Relaxed structures: SnSb2Te4

In a sheet of SnSb2Te4, every Sn atom was replaced by Ge or Pb. Each began in the structure of SnSb2Te4, and the atoms and the in-plane lattice relaxed within its symmetry.

A sheet of GeSb2Te4, held on the lattice of SnSb2Te4, relaxed in PBEsol (GPAW):
7
Lattice="4.2791 0 0 -2.1395 3.7058 0 0 0 24.1106" pbc="T T F"
Te 0 0 6.774
Sb 2.14 1.235 8.442
Te 0 2.471 10.406
Ge 0 0 12.055
Te 2.14 1.235 13.705
Sb 0 2.471 15.669
Te 0 0 17.337
